Monoclinic Sn2SbTe2Se from first principles

This crystal was derived from Ge2SbSe3 (P21/m) by replacing 66.7% of the Se by Te in an ordered pattern, then replacing Ge by Sn.

r2SCAN+rVV10: meta-GGA DFT (our DFT code), gave the structure
rVV10: plane-wave DFT (our DFT code), relaxed for itself

Computing times, on virtual CPUs of a shared AMD EPYC server
Method | k-points | One run
r2SCAN+rVV10 (our DFT code) | 4×8×3 | 1.7 min on 2 CPUs
r2SCAN+rVV10 (VASP) | 4×8×3 | not given
rVV10 (our DFT code) | 4×8×3 | 2.4 min on 1 CPU
LAK (VASP) | 4×8×3 | not given
HSE06 (our DFT code) | 4×8×3 | 2 min on 8 CPUs
One run is the wall time to compute the 12-atom cell from scratch, at fixed geometry with those k-points, plus any analysis of its bands, orbitals and charges, which differs between methods.

The density of states is a broadened average over interpolated bands, and can be 20% or more from the value at the Fermi level itself.

The crystal is monoclinic (Pm). Its primitive cell in fractional coordinates:
a, b, c = 8.665, 4.044, 10.876 Å; α, β, γ = 90°, 88.28°, 90°
Sn 0.9945 0.75 0.1621
Sn 0.9796 0.25 0.8447
Sn 0.6374 0.75 0.4583
Sn 0.3547 0.25 0.5387
Se 0.1635 0.75 0.5805
Se 0.82 0.25 0.0637
Te 0.862 0.25 0.4222
Te 0.189 0.75 0.9324
Te 0.4841 0.75 0.1988
Te 0.5166 0.25 0.8022
Sb 0.7289 0.75 0.7253
Sb 0.2696 0.25 0.2711

Property | r2SCAN+rVV10 | rVV10
Formation energy (eV/atom) | −0.187 | −0.165
Volume per atom (Å³) | 31.75 | 33.19
Bulk modulus (GPa) | n/a | 23
Density of states within 0.4 eV of E_F (states/eV per atom) | 0.21 | 0.28
Shear modulus (GPa) | n/a | 10
Highest phonon at Γ (cm⁻¹) | n/a | 182

It has no band gap in r2SCAN+rVV10. It has none in HSE06 either.

At 0 K, rVV10 finds no imaginary vibration at the zone centre.